Relaxed structures: W4BC

In W4BC, every B atom was replaced by Si or Ge. Each began in the structure of W4BC, and the atoms and the lattice relaxed within its symmetry.

W4SiC (P4/mcc), relaxed in PBEsol (VASP):
{"group": "P4/mcc", "cell": {"a": 5.592, "c": 5.01}, "sites": [["C", "2a", 0, 0, 0.25], ["Si", "2c", 0.5, 0.5, 0.25], ["W", "8m", 0.1516, 0.3105, 0]]}

W4GeC (P2/c), relaxed in PBEsol (VASP):
{"group": "P2/c", "cell": {"a": 5.297, "b": 6.94, "c": 4.978, "beta": 96.4}, "sites": [["C", "2f", 0.5, 0.1294, 0.25], ["Ge", "2e", 0, 0.4251, 0.75], ["W", "4g", 0.2366, 0.0666, 0.8883], ["W", "4g", 0.3726, 0.3464, 0.4992]]}
